Relaxed structures: TaN

In TaN, every Ta atom was replaced by V or W. Each began in the structure of TaN, and the atoms and the lattice relaxed within its symmetry.

VN (P-6m2), relaxed in r2SCAN (VASP):
{"group": "P-6m2", "cell": {"a": 2.734, "c": 2.641}, "sites": [["N", "1e", "2/3", "1/3", 0], ["V", "1b", 0, 0, 0.5]]}

VN (P-6m2), held on the lattice of TaN, relaxed in r2SCAN (VASP):
{"group": "P-6m2", "cell": {"a": 2.941, "c": 2.889}, "sites": [["N", "1e", "2/3", "1/3", 0], ["V", "1b", 0, 0, 0.5]]}
